Relaxed structures: HfMo5CN5

Biaxial strain was applied to HfMo5CN5 in the (11-20) plane. Positive strain is tensile. The atoms and the rest of the lattice relaxed, so that the only stress is the imposed one.

HfMo5CN5 (P3m1), unstable to distortion according to a learned potential, relaxed in r2SCAN:
{"group": "P3m1", "cell": {"a": 2.893, "c": 17.123}, "sites": [["C", "1b", "1/3", "2/3", 0.2461], ["Hf", "1a", 0, 0, 0.5006], ["Mo", "1a", 0, 0, 0.1655], ["Mo", "1a", 0, 0, 0.3295], ["Mo", "1a", 0, 0, 0.6709], ["Mo", "1a", 0, 0, 0.8354], ["Mo", "1a", 0, 0, 0.9995], ["N", "1b", "1/3", "2/3", 0.5889], ["N", "1b", "1/3", "2/3", 0.9171], ["N", "1c", "2/3", "1/3", 0.0807], ["N", "1c", "2/3", "1/3", 0.4121], ["N", "1c", "2/3", "1/3", 0.7538]]}

HfMo5CN5 (P3m1), unstable to distortion according to a learned potential, relaxed in PBEsol:
{"group": "P3m1", "cell": {"a": 2.87, "c": 17.067}, "sites": [["C", "1b", "1/3", "2/3", 0.2459], ["Hf", "1a", 0, 0, 0.5007], ["Mo", "1a", 0, 0, 0.1649], ["Mo", "1a", 0, 0, 0.3295], ["Mo", "1a", 0, 0, 0.6712], ["Mo", "1a", 0, 0, 0.8354], ["Mo", "1a", 0, 0, 0.9995], ["N", "1b", "1/3", "2/3", 0.59], ["N", "1b", "1/3", "2/3", 0.9172], ["N", "1c", "2/3", "1/3", 0.0805], ["N", "1c", "2/3", "1/3", 0.4113], ["N", "1c", "2/3", "1/3", 0.754]]}

HfMo5CN5 (P3m1), -1.5% biaxial strain in the (11-20) plane, relaxed in r2SCAN:
{"group": "Cm", "cell": {"a": 4.935, "b": 2.927, "c": 16.865, "beta": 90.0}, "sites": [["C", "2a", 0.3378, 0, 0.2463], ["Hf", "2a", 0.4999, 0.5, 0.5007], ["Mo", "2a", 0.0003, 0, 0.8353], ["Mo", "2a", 0.0005, 0, 0.9994], ["Mo", "2a", 0.0006, 0, 0.6709], ["Mo", "2a", 0.4982, 0.5, 0.1654], ["Mo", "2a", 0.4984, 0.5, 0.3295], ["N", "2a", 0.163, 0.5, 0.4127], ["N", "2a", 0.1632, 0.5, 0.7537], ["N", "2a", 0.1636, 0.5, 0.0806], ["N", "2a", 0.3369, 0, 0.5885], ["N", "2a", 0.3375, 0, 0.917]]}

HfMo5CN5 (P3m1), -1.5% biaxial strain in the (11-20) plane, relaxed in PBEsol:
{"group": "Cm", "cell": {"a": 4.897, "b": 2.904, "c": 16.809, "beta": 90.0}, "sites": [["C", "2a", 0.3378, 0, 0.2461], ["Hf", "2a", 0.4998, 0.5, 0.5007], ["Mo", "2a", 0.0003, 0, 0.8354], ["Mo", "2a", 0.0003, 0, 0.9994], ["Mo", "2a", 0.0005, 0, 0.6711], ["Mo", "2a", 0.4986, 0.5, 0.1649], ["Mo", "2a", 0.4988, 0.5, 0.3297], ["N", "2a", 0.1629, 0.5, 0.4118], ["N", "2a", 0.1631, 0.5, 0.7538], ["N", "2a", 0.1635, 0.5, 0.0805], ["N", "2a", 0.3369, 0, 0.5896], ["N", "2a", 0.3374, 0, 0.917]]}

HfMo5CN5 (P3m1), -3% biaxial strain in the (11-20) plane, relaxed in r2SCAN:
{"group": "Cm", "cell": {"a": 4.86, "b": 2.964, "c": 16.609, "beta": 90.0}, "sites": [["C", "2a", 0.3418, 0, 0.2465], ["Hf", "2a", 0.4998, 0.5, 0.5007], ["Mo", "2a", 0.0005, 0, 0.8352], ["Mo", "2a", 0.0006, 0, 0.9992], ["Mo", "2a", 0.0012, 0, 0.671], ["Mo", "2a", 0.4975, 0.5, 0.3295], ["Mo", "2a", 0.4975, 0.5, 0.1654], ["N", "2a", 0.159, 0.5, 0.4133], ["N", "2a", 0.1596, 0.5, 0.7536], ["N", "2a", 0.16, 0.5, 0.0805], ["N", "2a", 0.341, 0, 0.5882], ["N", "2a", 0.3416, 0, 0.9168]]}

HfMo5CN5 (P3m1), -3% biaxial strain in the (11-20) plane, relaxed in PBEsol:
{"group": "Cm", "cell": {"a": 4.822, "b": 2.94, "c": 16.553, "beta": 90.0}, "sites": [["C", "2a", 0.3417, 0, 0.2463], ["Hf", "2a", 0.4998, 0.5, 0.5008], ["Mo", "2a", 0.0003, 0, 0.8353], ["Mo", "2a", 0.0004, 0, 0.9993], ["Mo", "2a", 0.001, 0, 0.6712], ["Mo", "2a", 0.498, 0.5, 0.1649], ["Mo", "2a", 0.4981, 0.5, 0.3297], ["N", "2a", 0.1588, 0.5, 0.4123], ["N", "2a", 0.1594, 0.5, 0.7537], ["N", "2a", 0.1597, 0.5, 0.0805], ["N", "2a", 0.3411, 0, 0.5893], ["N", "2a", 0.3415, 0, 0.9169]]}

HfMo5CN5 (P3m1), -4.5% biaxial strain in the (11-20) plane, relaxed in r2SCAN:
{"group": "Cm", "cell": {"a": 4.784, "b": 3.009, "c": 16.352, "beta": 90.0}, "sites": [["C", "2a", 0.3461, 0, 0.2467], ["Hf", "2a", 0.5, 0.5, 0.5008], ["Mo", "2a", 0.0006, 0, 0.999], ["Mo", "2a", 0.0007, 0, 0.8351], ["Mo", "2a", 0.0016, 0, 0.6711], ["Mo", "2a", 0.4969, 0.5, 0.3295], ["Mo", "2a", 0.4971, 0.5, 0.1653], ["N", "2a", 0.154, 0.5, 0.4139], ["N", "2a", 0.1552, 0.5, 0.7535], ["N", "2a", 0.1556, 0.5, 0.0804], ["N", "2a", 0.346, 0, 0.588], ["N", "2a", 0.3462, 0, 0.9167]]}

HfMo5CN5 (P3m1), -4.5% biaxial strain in the (11-20) plane, relaxed in PBEsol:
{"group": "Cm", "cell": {"a": 4.748, "b": 2.985, "c": 16.297, "beta": 90.0}, "sites": [["C", "2a", 0.3461, 0, 0.2464], ["Hf", "2a", 0, 0, 0.5008], ["Mo", "2a", 0.0003, 0, 0.8352], ["Mo", "2a", 0.0005, 0, 0.9991], ["Mo", "2a", 0.0013, 0, 0.6712], ["Mo", "2a", 0.4976, 0.5, 0.1648], ["Mo", "2a", 0.4977, 0.5, 0.3297], ["N", "2a", 0.154, 0.5, 0.4128], ["N", "2a", 0.155, 0.5, 0.7536], ["N", "2a", 0.1552, 0.5, 0.0804], ["N", "2a", 0.3461, 0, 0.5891], ["N", "2a", 0.3461, 0, 0.9168]]}

HfMo5CN5 (P3m1), -4.5% biaxial strain in the (11-20) plane, other dimensions held, relaxed in r2SCAN:
{"group": "Cm", "cell": {"a": 4.784, "b": 2.892, "c": 16.352, "beta": 90.0}, "sites": [["C", "2a", 0.3411, 0, 0.2467], ["Hf", "2a", 0.4998, 0.5, 0.5007], ["Mo", "2a", 0.0004, 0, 0.8351], ["Mo", "2a", 0.0005, 0, 0.9993], ["Mo", "2a", 0.0009, 0, 0.6707], ["Mo", "2a", 0.4981, 0.5, 0.3299], ["Mo", "2a", 0.4982, 0.5, 0.1651], ["N", "2a", 0.1593, 0.5, 0.413], ["N", "2a", 0.16, 0.5, 0.7534], ["N", "2a", 0.1603, 0.5, 0.0809], ["N", "2a", 0.3405, 0, 0.5883], ["N", "2a", 0.3409, 0, 0.9169]]}

HfMo5CN5 (P3m1), -4.5% biaxial strain in the (11-20) plane, other dimensions held, relaxed in PBEsol:
{"group": "Cm", "cell": {"a": 4.748, "b": 2.87, "c": 16.297, "beta": 90.0}, "sites": [["C", "2a", 0.3411, 0, 0.2465], ["Hf", "2a", 0.4998, 0.5, 0.5007], ["Mo", "2a", 0.0003, 0, 0.8352], ["Mo", "2a", 0.0004, 0, 0.9993], ["Mo", "2a", 0.0008, 0, 0.6709], ["Mo", "2a", 0.4985, 0.5, 0.33], ["Mo", "2a", 0.4986, 0.5, 0.1647], ["N", "2a", 0.1592, 0.5, 0.4123], ["N", "2a", 0.1598, 0.5, 0.7535], ["N", "2a", 0.1601, 0.5, 0.0808], ["N", "2a", 0.3406, 0, 0.5891], ["N", "2a", 0.3409, 0, 0.917]]}
